Relaxed structures: TiMo3S4Te4

A uniaxial stress strained TiMo3S4Te4 along [11-20]. Positive strain is tensile. Indices refer to the conventional cell of the ordered crystal (P3m1). The atoms and the rest of the lattice relaxed, so that the only stress is the imposed one.

TiMo3S4Te4 (P3m1), relaxed in r2SCAN+D3(BJ):
{"group": "P3m1", "cell": {"a": 3.382, "c": 26.364}, "sites": [["Mo", "1a", 0, 0, 0.6196], ["Mo", "1c", "2/3", "1/3", 0.3696], ["Mo", "1c", "2/3", "1/3", 0.8666], ["S", "1a", 0, 0, 0.313], ["S", "1a", 0, 0, 0.4262], ["S", "1a", 0, 0, 0.8115], ["S", "1c", "2/3", "1/3", 0.1977], ["Te", "1a", 0, 0, 0.9379], ["Te", "1c", "2/3", "1/3", 0.0721], ["Te", "1c", "2/3", "1/3", 0.5491], ["Te", "1c", "2/3", "1/3", 0.6901], ["Ti", "1a", 0, 0, 0.1465]]}

TiMo3S4Te4 (P3m1), relaxed in rVV10:
{"group": "P3m1", "cell": {"a": 3.435, "c": 26.57}, "sites": [["Mo", "1a", 0, 0, 0.6192], ["Mo", "1c", "2/3", "1/3", 0.3694], ["Mo", "1c", "2/3", "1/3", 0.8662], ["S", "1a", 0, 0, 0.3126], ["S", "1a", 0, 0, 0.4264], ["S", "1a", 0, 0, 0.8109], ["S", "1c", "2/3", "1/3", 0.1987], ["Te", "1a", 0, 0, 0.9384], ["Te", "1c", "2/3", "1/3", 0.0722], ["Te", "1c", "2/3", "1/3", 0.5479], ["Te", "1c", "2/3", "1/3", 0.6904], ["Ti", "1a", 0, 0, 0.1476]]}

TiMo3S4Te4 (P3m1), relaxed in HSE06+D3(BJ):
{"group": "P3m1", "cell": {"a": 3.31, "c": 25.264}, "sites": [["Mo", "1a", 0, 0, 0.6202], ["Mo", "1c", "2/3", "1/3", 0.37], ["Mo", "1c", "2/3", "1/3", 0.8672], ["S", "1a", 0, 0, 0.3111], ["S", "1a", 0, 0, 0.4291], ["S", "1a", 0, 0, 0.8097], ["S", "1c", "2/3", "1/3", 0.1983], ["Te", "1a", 0, 0, 0.9415], ["Te", "1c", "2/3", "1/3", 0.068], ["Te", "1c", "2/3", "1/3", 0.5468], ["Te", "1c", "2/3", "1/3", 0.6937], ["Ti", "1a", 0, 0, 0.1444]]}

TiMo3S4Te4 (P3m1), -1% uniaxial strain along [11-20], relaxed in r2SCAN+D3(BJ):
{"group": "Cm", "cell": {"a": 5.88, "b": 3.348, "c": 26.411, "beta": 90.04}, "sites": [["Mo", "2a", 0, 0, 0.6195], ["Mo", "2a", 0.3334, 0, 0.8666], ["Mo", "2a", 0.3335, 0, 0.3696], ["S", "2a", 0.0005, 0, 0.313], ["S", "2a", 0.0008, 0, 0.4262], ["S", "2a", 0.0008, 0, 0.8115], ["S", "2a", 0.3317, 0, 0.1979], ["Te", "2a", 0.0011, 0, 0.938], ["Te", "2a", 0.332, 0, 0.549], ["Te", "2a", 0.332, 0, 0.0721], ["Te", "2a", 0.3323, 0, 0.6901], ["Ti", "2a", 0.0018, 0, 0.1466]]}

TiMo3S4Te4 (P3m1), -1% uniaxial strain along [11-20], relaxed in rVV10:
{"group": "Cm", "cell": {"a": 5.973, "b": 3.4, "c": 26.622, "beta": 90.05}, "sites": [["Mo", "2a", 0.3332, 0, 0.3695], ["Mo", "2a", 0.3337, 0, 0.8662], ["Mo", "2a", 0.4999, 0.5, 0.6191], ["S", "2a", 0.0002, 0, 0.3126], ["S", "2a", 0.0006, 0, 0.4264], ["S", "2a", 0.0011, 0, 0.8109], ["S", "2a", 0.3317, 0, 0.1988], ["Te", "2a", 0.0015, 0, 0.9384], ["Te", "2a", 0.3317, 0, 0.5478], ["Te", "2a", 0.332, 0, 0.0722], ["Te", "2a", 0.3322, 0, 0.6904], ["Ti", "2a", 0.002, 0, 0.1477]]}

TiMo3S4Te4 (P3m1), -1% uniaxial strain along [11-20], relaxed in HSE06+D3(BJ):
{"group": "Cm", "cell": {"a": 5.755, "b": 3.277, "c": 25.298, "beta": 90.08}, "sites": [["Mo", "2a", 0.3323, 0, 0.37], ["Mo", "2a", 0.3335, 0, 0.8673], ["Mo", "2a", 0.4999, 0.5, 0.6201], ["S", "2a", 0.0008, 0, 0.8097], ["S", "2a", 0.3324, 0, 0.1985], ["S", "2a", 0.4992, 0.5, 0.311], ["S", "2a", 0.5, 0.5, 0.4291], ["Te", "2a", 0.0015, 0, 0.9416], ["Te", "2a", 0.3315, 0, 0.5466], ["Te", "2a", 0.3324, 0, 0.6937], ["Te", "2a", 0.3333, 0, 0.068], ["Ti", "2a", 0.003, 0, 0.1445]]}

TiMo3S4Te4 (P3m1), -0.5% uniaxial strain along [11-20], relaxed in r2SCAN+D3(BJ):
{"group": "Cm", "cell": {"a": 5.869, "b": 3.365, "c": 26.386, "beta": 90.03}, "sites": [["Mo", "2a", 0.3327, 0, 0.3696], ["Mo", "2a", 0.3339, 0, 0.8666], ["Mo", "2a", 0.4997, 0.5, 0.6196], ["S", "2a", 0.0008, 0, 0.8115], ["S", "2a", 0.3331, 0, 0.1978], ["S", "2a", 0.4994, 0.5, 0.313], ["S", "2a", 0.4997, 0.5, 0.4262], ["Te", "2a", 0.0011, 0, 0.9379], ["Te", "2a", 0.3322, 0, 0.5491], ["Te", "2a", 0.3326, 0, 0.6901], ["Te", "2a", 0.3333, 0, 0.0721], ["Ti", "2a", 0.0016, 0, 0.1465]]}

TiMo3S4Te4 (P3m1), -0.5% uniaxial strain along [11-20], relaxed in rVV10:
{"group": "Cm", "cell": {"a": 5.961, "b": 3.417, "c": 26.597, "beta": 90.03}, "sites": [["Mo", "2a", 0.3332, 0, 0.8662], ["Mo", "2a", 0.3333, 0, 0.3695], ["Mo", "2a", 0.4999, 0.5, 0.6191], ["S", "2a", 0.0001, 0, 0.3126], ["S", "2a", 0.0003, 0, 0.8109], ["S", "2a", 0.0003, 0, 0.4264], ["S", "2a", 0.3328, 0, 0.1987], ["Te", "2a", 0.0005, 0, 0.9384], ["Te", "2a", 0.3325, 0, 0.5479], ["Te", "2a", 0.3328, 0, 0.6904], ["Te", "2a", 0.333, 0, 0.0722], ["Ti", "2a", 0.0014, 0, 0.1477]]}

TiMo3S4Te4 (P3m1), -0.5% uniaxial strain along [11-20], relaxed in HSE06+D3(BJ):
{"group": "Cm", "cell": {"a": 5.746, "b": 3.293, "c": 25.278, "beta": 90.09}, "sites": [["Mo", "2a", 0.3323, 0, 0.37], ["Mo", "2a", 0.3337, 0, 0.8672], ["Mo", "2a", 0.4999, 0.5, 0.6202], ["S", "2a", 0.0005, 0, 0.8097], ["S", "2a", 0.3327, 0, 0.1984], ["S", "2a", 0.4989, 0.5, 0.3111], ["S", "2a", 0.4997, 0.5, 0.4291], ["Te", "2a", 0.0013, 0, 0.9415], ["Te", "2a", 0.332, 0, 0.5468], ["Te", "2a", 0.333, 0, 0.6937], ["Te", "2a", 0.3339, 0, 0.068], ["Ti", "2a", 0.0021, 0, 0.1444]]}

TiMo3S4Te4 (P3m1), +0.5% uniaxial strain along [11-20], relaxed in r2SCAN+D3(BJ):
{"group": "Cm", "cell": {"a": 5.846, "b": 3.399, "c": 26.343, "beta": 90.04}, "sites": [["Mo", "2a", 0.0002, 0, 0.6196], ["Mo", "2a", 0.1655, 0.5, 0.3696], ["Mo", "2a", 0.1675, 0.5, 0.8666], ["S", "2a", 0.0012, 0, 0.8115], ["S", "2a", 0.166, 0.5, 0.1976], ["S", "2a", 0.4989, 0.5, 0.3131], ["S", "2a", 0.4992, 0.5, 0.4262], ["Te", "2a", 0.0015, 0, 0.9379], ["Te", "2a", 0.1661, 0.5, 0.5492], ["Te", "2a", 0.1664, 0.5, 0.0721], ["Te", "2a", 0.1665, 0.5, 0.6901], ["Ti", "2a", 0.0011, 0, 0.1464]]}

TiMo3S4Te4 (P3m1), +0.5% uniaxial strain along [11-20], relaxed in rVV10:
{"group": "Cm", "cell": {"a": 5.937, "b": 3.452, "c": 26.546, "beta": 90.03}, "sites": [["Mo", "2a", 0.1666, 0.5, 0.8662], ["Mo", "2a", 0.167, 0.5, 0.3694], ["Mo", "2a", 0.4989, 0.5, 0.6192], ["S", "2a", 0.0002, 0, 0.8109], ["S", "2a", 0.0005, 0, 0.3126], ["S", "2a", 0.0008, 0, 0.4264], ["S", "2a", 0.1667, 0.5, 0.1986], ["Te", "2a", 0.0006, 0, 0.9384], ["Te", "2a", 0.1648, 0.5, 0.548], ["Te", "2a", 0.1651, 0.5, 0.6904], ["Te", "2a", 0.167, 0.5, 0.0722], ["Ti", "2a", 0.0019, 0, 0.1476]]}

TiMo3S4Te4 (P3m1), +0.5% uniaxial strain along [11-20], relaxed in HSE06+D3(BJ):
{"group": "Cm", "cell": {"a": 5.719, "b": 3.326, "c": 25.248, "beta": 90.06}, "sites": [["Mo", "2a", 0.1665, 0.5, 0.37], ["Mo", "2a", 0.1666, 0.5, 0.8672], ["Mo", "2a", 0.4995, 0.5, 0.6202], ["S", "2a", 0.0002, 0, 0.8097], ["S", "2a", 0.0005, 0, 0.429], ["S", "2a", 0.1662, 0.5, 0.1983], ["S", "2a", 0.4999, 0.5, 0.3111], ["Te", "2a", 0.0008, 0, 0.9415], ["Te", "2a", 0.1652, 0.5, 0.5469], ["Te", "2a", 0.1658, 0.5, 0.6936], ["Te", "2a", 0.167, 0.5, 0.068], ["Ti", "2a", 0.0018, 0, 0.1445]]}

TiMo3S4Te4 (P3m1), +1% uniaxial strain along [11-20], relaxed in r2SCAN+D3(BJ):
{"group": "Cm", "cell": {"a": 5.837, "b": 3.415, "c": 26.32, "beta": 90.07}, "sites": [["Mo", "2a", 0.1649, 0.5, 0.3696], ["Mo", "2a", 0.1679, 0.5, 0.8665], ["Mo", "2a", 0.4994, 0.5, 0.6196], ["S", "2a", 0.0019, 0, 0.8116], ["S", "2a", 0.1663, 0.5, 0.1976], ["S", "2a", 0.4985, 0.5, 0.3131], ["S", "2a", 0.4991, 0.5, 0.4262], ["Te", "2a", 0.0025, 0, 0.9378], ["Te", "2a", 0.1645, 0.5, 0.5492], ["Te", "2a", 0.1653, 0.5, 0.6901], ["Te", "2a", 0.167, 0.5, 0.0721], ["Ti", "2a", 0.0027, 0, 0.1465]]}

TiMo3S4Te4 (P3m1), +1% uniaxial strain along [11-20], relaxed in rVV10:
{"group": "Cm", "cell": {"a": 5.927, "b": 3.469, "c": 26.522, "beta": 90.05}, "sites": [["Mo", "2a", 0.1669, 0.5, 0.8662], ["Mo", "2a", 0.1669, 0.5, 0.3694], ["Mo", "2a", 0.4994, 0.5, 0.6192], ["S", "2a", 0.0006, 0, 0.3126], ["S", "2a", 0.0009, 0, 0.811], ["S", "2a", 0.001, 0, 0.4264], ["S", "2a", 0.1651, 0.5, 0.1986], ["Te", "2a", 0.0014, 0, 0.9384], ["Te", "2a", 0.1646, 0.5, 0.548], ["Te", "2a", 0.1651, 0.5, 0.6904], ["Te", "2a", 0.1659, 0.5, 0.0722], ["Ti", "2a", 0.002, 0, 0.1477]]}

TiMo3S4Te4 (P3m1), +1% uniaxial strain along [11-20], relaxed in HSE06+D3(BJ):
{"group": "Cm", "cell": {"a": 5.711, "b": 3.343, "c": 25.225, "beta": 90.02}, "sites": [["Mo", "2a", 0.0005, 0, 0.3798], ["Mo", "2a", 0.1661, 0.5, 0.1328], ["Mo", "2a", 0.1676, 0.5, 0.63], ["S", "2a", 0.0005, 0, 0.1902], ["S", "2a", 0.0015, 0, 0.571], ["S", "2a", 0.0016, 0, 0.6889], ["S", "2a", 0.1637, 0.5, 0.8017], ["Te", "2a", 0.0002, 0, 0.0586], ["Te", "2a", 0.1657, 0.5, 0.9319], ["Te", "2a", 0.1658, 0.5, 0.3064], ["Te", "2a", 0.166, 0.5, 0.4531], ["Ti", "2a", 0.0007, 0, 0.8555]]}

TiMo3S4Te4 (P3m1), +1% uniaxial strain along [11-20], other dimensions held, relaxed in r2SCAN+D3(BJ):
{"group": "Cm", "cell": {"a": 5.857, "b": 3.415, "c": 26.366, "beta": 90.0}, "sites": [["Mo", "2a", 0.1665, 0.5, 0.3696], ["Mo", "2a", 0.1671, 0.5, 0.8665], ["Mo", "2a", 0.4997, 0.5, 0.6197], ["S", "2a", 0.0002, 0, 0.3132], ["S", "2a", 0.0002, 0, 0.4261], ["S", "2a", 0.0011, 0, 0.8117], ["S", "2a", 0.1655, 0.5, 0.1974], ["Te", "2a", 0.0011, 0, 0.9376], ["Te", "2a", 0.1655, 0.5, 0.5495], ["Te", "2a", 0.1656, 0.5, 0.6899], ["Te", "2a", 0.1662, 0.5, 0.0723], ["Ti", "2a", 0.0012, 0, 0.1464]]}

TiMo3S4Te4 (P3m1), +1% uniaxial strain along [11-20], other dimensions held, relaxed in rVV10:
{"group": "Cm", "cell": {"a": 5.949, "b": 3.469, "c": 26.572, "beta": 90.0}, "sites": [["Mo", "2a", 0.1668, 0.5, 0.3695], ["Mo", "2a", 0.167, 0.5, 0.8662], ["Mo", "2a", 0.4998, 0.5, 0.6192], ["S", "2a", 0.0005, 0, 0.3128], ["S", "2a", 0.0005, 0, 0.4263], ["S", "2a", 0.001, 0, 0.8111], ["S", "2a", 0.1651, 0.5, 0.1983], ["Te", "2a", 0.001, 0, 0.9382], ["Te", "2a", 0.1656, 0.5, 0.5482], ["Te", "2a", 0.1656, 0.5, 0.6902], ["Te", "2a", 0.166, 0.5, 0.0724], ["Ti", "2a", 0.0011, 0, 0.1476]]}

TiMo3S4Te4 (P3m1), +1% uniaxial strain along [11-20], other dimensions held, relaxed in HSE06+D3(BJ):
{"group": "Cm", "cell": {"a": 5.733, "b": 3.343, "c": 25.271, "beta": 90.0}, "sites": [["Mo", "2a", 0.1663, 0.5, 0.3701], ["Mo", "2a", 0.167, 0.5, 0.8671], ["Mo", "2a", 0.5, 0.5, 0.6203], ["S", "2a", 0.0001, 0, 0.3113], ["S", "2a", 0.0001, 0, 0.429], ["S", "2a", 0.001, 0, 0.8098], ["S", "2a", 0.1651, 0.5, 0.198], ["Te", "2a", 0.001, 0, 0.9411], ["Te", "2a", 0.1657, 0.5, 0.5472], ["Te", "2a", 0.1657, 0.5, 0.6935], ["Te", "2a", 0.1667, 0.5, 0.0681], ["Ti", "2a", 0.0013, 0, 0.1444]]}
